Relaxed structures: Ru2NiCu5

Films of Ru2NiCu5 with (11-20) faces were cut to different thicknesses. Each has the bulk's composition, and bare surfaces. The in-plane lattice was held at the bulk's, and all atoms relaxed.

The (11-20) surface of Ru2NiCu5 (P3m1), 3.9 Å film, spin-polarized, relaxed in PBEsol:
24
Lattice="16.67 0 0 0 4.4541 0 0 0 15.5716" pbc="T T F"
Cu 9.348 2.229 6.578
Cu 1.104 2.257 6.595
Ru 13.573 2.35 6.628
Ru 7.195 3.602 6.615
Cu 3.146 3.693 6.593
Cu 11.424 3.682 6.582
Cu 15.718 3.682 6.591
Ni 5.178 2.274 6.658
Cu 1.113 0.013 7.786
Cu 9.399 0.005 7.786
Ni 5.122 0.054 7.786
Ru 13.561 0.127 7.786
Ru 7.215 1.367 7.786
Cu 11.37 1.448 7.786
Cu 15.774 1.436 7.786
Cu 3.114 1.46 7.786
Ni 5.178 2.274 8.913
Ru 13.573 2.35 8.944
Cu 9.348 2.229 8.993
Cu 1.104 2.257 8.976
Ru 7.195 3.602 8.957
Cu 3.146 3.693 8.978
Cu 11.424 3.682 8.989
Cu 15.718 3.682 8.98

The (11-20) surface of Ru2NiCu5 (P3m1), 3.9 Å film, spin-polarized, relaxed in r2SCAN (doubtful):
24
Lattice="16.7413 0 0 0 4.4714 0 0 0 15.5716" pbc="T T F"
Cu 9.407 2.241 6.586
Cu 1.112 2.26 6.588
Ru 13.636 2.361 6.632
Ru 7.248 3.62 6.616
Cu 3.146 3.71 6.588
Cu 11.469 3.696 6.588
Cu 15.806 3.697 6.589
Ni 5.153 2.277 6.657
Cu 1.115 0.008 7.786
Cu 9.443 0.024 7.786
Ni 5.143 0.053 7.786
Ru 13.642 0.133 7.786
Ru 7.206 1.381 7.786
Cu 11.426 1.442 7.786
Cu 15.857 1.439 7.786
Cu 3.11 1.453 7.786
Ni 5.153 2.277 8.914
Ru 13.636 2.361 8.94
Cu 9.407 2.241 8.986
Cu 1.112 2.26 8.983
Ru 7.248 3.62 8.955
Cu 3.146 3.71 8.983
Cu 11.469 3.696 8.984
Cu 15.806 3.697 8.983

The (11-20) surface of Ru2NiCu5 (P3m1), 5.1 Å film, relaxed in PBEsol:
32
Lattice="16.67 0 0 0 4.4541 0 0 0 16.8574" pbc="T T F"
Cu 9.342 2.267 6.642
Ru 13.573 2.351 6.612
Ru 7.153 3.67 6.633
Cu 11.422 3.672 6.636
Cu 15.718 3.679 6.64
Cu 1.098 2.273 6.665
Ni 5.203 2.263 6.683
Cu 3.162 3.658 6.667
Cu 1.105 0.019 7.742
Cu 9.384 0.015 7.734
Ru 7.218 1.401 7.707
Cu 11.399 1.449 7.717
Cu 15.744 1.443 7.715
Cu 3.135 1.451 7.727
Ni 5.131 0.037 7.773
Ru 13.571 0.046 7.759
Cu 1.105 2.246 9.116
Cu 9.384 2.242 9.124
Ni 5.131 2.264 9.084
Ru 13.571 2.273 9.098
Cu 3.135 3.678 9.13
Cu 11.399 3.677 9.141
Cu 15.744 3.67 9.143
Ru 7.218 3.628 9.15
Cu 1.098 0.046 10.192
Ni 5.203 0.036 10.175
Cu 9.342 0.04 10.215
Ru 13.573 0.124 10.245
Cu 3.162 1.431 10.19
Ru 7.153 1.443 10.224
Cu 11.422 1.445 10.222
Cu 15.718 1.452 10.217

The (11-20) surface of Ru2NiCu5 (P3m1), 5.1 Å film, relaxed in r2SCAN:
32
Lattice="16.7413 0 0 0 4.4714 0 0 0 16.8574" pbc="T T F"
Cu 9.38 2.275 6.639
Ru 13.63 2.41 6.616
Ru 7.168 3.685 6.629
Cu 11.441 3.681 6.626
Cu 15.82 3.689 6.632
Cu 1.109 2.273 6.659
Ni 5.224 2.278 6.689
Cu 3.175 3.668 6.666
Cu 1.114 0.017 7.746
Cu 9.426 0.014 7.737
Ru 13.635 0.027 7.723
Ru 7.249 1.398 7.693
Cu 15.807 1.448 7.706
Cu 3.151 1.454 7.721
Cu 11.455 1.451 7.71
Ni 5.146 0.04 7.771
Cu 9.426 2.25 9.12
Cu 1.114 2.253 9.111
Ni 5.146 2.276 9.086
Ru 13.635 2.263 9.134
Cu 3.151 3.689 9.136
Cu 11.455 3.687 9.147
Ru 7.249 3.634 9.165
Cu 15.807 3.684 9.151
Cu 1.109 0.038 10.198
Ni 5.224 0.043 10.168
Cu 9.38 0.039 10.218
Ru 13.63 0.174 10.242
Cu 3.175 1.433 10.191
Ru 7.168 1.45 10.229
Cu 11.441 1.445 10.231
Cu 15.82 1.453 10.225

The (11-20) surface of Ru2NiCu5 (P3m1), 6.4 Å film, relaxed in PBEsol:
40
Lattice="16.67 0 0 0 4.4541 0 0 0 18.1432" pbc="T T F"
Cu 1.126 2.25 6.649
Cu 9.362 2.244 6.606
Ru 13.57 2.364 6.641
Ru 7.19 3.625 6.622
Cu 3.137 3.679 6.65
Cu 11.384 3.682 6.616
Cu 15.76 3.671 6.62
Ni 5.147 2.282 6.697
Ru 13.568 0.087 7.652
Ru 7.193 1.414 7.659
Cu 1.109 0.006 7.792
Ni 5.145 0.019 7.785
Cu 9.379 0.007 7.79
Cu 3.139 1.45 7.797
Cu 11.387 1.471 7.774
Cu 15.756 1.457 7.751
Cu 1.084 2.221 9.072
Ni 5.21 2.204 9.072
Cu 9.33 2.218 9.072
Ru 13.583 2.205 9.072
Cu 3.165 3.683 9.072
Ru 7.184 3.726 9.072
Cu 11.45 3.728 9.072
Cu 15.691 3.741 9.072
Cu 3.139 1.45 10.347
Cu 1.109 0.006 10.351
Ni 5.145 0.019 10.358
Cu 9.379 0.007 10.353
Cu 11.387 1.471 10.369
Cu 15.756 1.457 10.392
Ru 13.568 0.087 10.491
Ru 7.193 1.414 10.484
Ni 5.147 2.282 11.446
Cu 1.126 2.25 11.494
Cu 9.362 2.244 11.537
Ru 13.57 2.364 11.502
Ru 7.19 3.625 11.521
Cu 3.137 3.679 11.494
Cu 11.384 3.682 11.527
Cu 15.76 3.671 11.523

The (11-20) surface of Ru2NiCu5 (P3m1), 6.4 Å film, relaxed in r2SCAN:
40
Lattice="16.7413 0 0 0 4.4714 0 0 0 18.1432" pbc="T T F"
Cu 1.136 2.256 6.644
Cu 9.406 2.253 6.599
Ru 13.628 2.39 6.635
Ru 7.222 3.633 6.614
Cu 3.148 3.693 6.643
Cu 11.423 3.696 6.61
Cu 15.84 3.681 6.615
Ni 5.163 2.3 6.699
Ru 13.626 0.09 7.639
Ru 7.22 1.418 7.641
Cu 15.83 1.46 7.742
Cu 1.117 0.006 7.789
Ni 5.166 0.02 7.775
Cu 9.418 0.009 7.79
Cu 3.154 1.452 7.792
Cu 11.431 1.476 7.769
Cu 1.09 2.229 9.072
Ni 5.237 2.206 9.072
Cu 9.364 2.23 9.072
Ru 13.645 2.201 9.072
Cu 3.187 3.694 9.072
Ru 7.192 3.744 9.072
Cu 11.497 3.741 9.072
Cu 15.761 3.755 9.072
Cu 1.117 0.006 10.354
Ni 5.166 0.02 10.368
Cu 9.418 0.009 10.353
Cu 3.154 1.452 10.351
Cu 11.431 1.476 10.374
Cu 15.83 1.46 10.401
Ru 13.626 0.09 10.504
Ru 7.22 1.418 10.502
Ni 5.163 2.3 11.444
Cu 1.136 2.256 11.499
Cu 9.406 2.253 11.545
Ru 13.628 2.39 11.509
Ru 7.222 3.633 11.53
Cu 3.148 3.693 11.5
Cu 11.423 3.696 11.533
Cu 15.84 3.681 11.529
